Relaxed structures: IrPdSi2

Films of IrPdSi2 with (100) faces were cut to different thicknesses. Each has the bulk's composition, and bare surfaces. Indices refer to the conventional cell of the ordered crystal (Pmn21). The in-plane lattice was held at the bulk's, and all atoms relaxed.

The (100) surface of IrPdSi2 (Pmn21), 3.5 Å film, relaxed in PBE (CP2K):
8
Lattice="5.4835 0 0 0 6.098 0 0 0 14.7488" pbc="T T F"
Si 2.742 0 6.161
Si 0 3.049 6.161
Ir 1.371 1.525 7.374
Pd 4.113 1.525 7.374
Pd 1.371 4.574 7.374
Ir 4.113 4.574 7.374
Si 0 0 8.588
Si 2.742 3.049 8.588

The (100) surface of IrPdSi2 (Pmn21), 5.2 Å film, relaxed in PBE (CP2K):
12
Lattice="5.4835 0 0 0 6.098 0 0 0 16.4977" pbc="T T F"
Pd 4.05 1.817 6.509
Si 0.391 3.377 6.63
Si 3.088 5.713 6.553
Ir 1.334 1.243 6.696
Si 5.144 0.516 8.249
Si 2.474 2.571 8.249
Ir 4.137 4.317 8.249
Pd 1.391 4.884 8.249
Ir 1.334 1.243 9.801
Si 0.391 3.377 9.867
Si 3.088 5.713 9.945
Pd 4.05 1.817 9.989

The (100) surface of IrPdSi2 (Pmn21), 7.0 Å film, relaxed in PBE (CP2K):
16
Lattice="5.4835 0 0 0 6.098 0 0 0 18.2465" pbc="T T F"
Pd 3.995 1.822 6.526
Si 3.055 5.725 6.547
Si 0.34 3.348 6.64
Ir 1.289 1.232 6.754
Si 5.086 0.479 8.228
Ir 4.099 4.309 8.177
Pd 1.357 4.892 8.232
Si 2.407 2.586 8.264
Pd 4.126 1.843 10.015
Si 0.397 3.528 10.019
Si 3.077 5.635 9.982
Ir 1.385 1.26 10.069
Ir 4.194 4.281 11.492
Si 5.143 0.299 11.607
Si 2.428 2.676 11.699
Pd 1.489 4.871 11.72
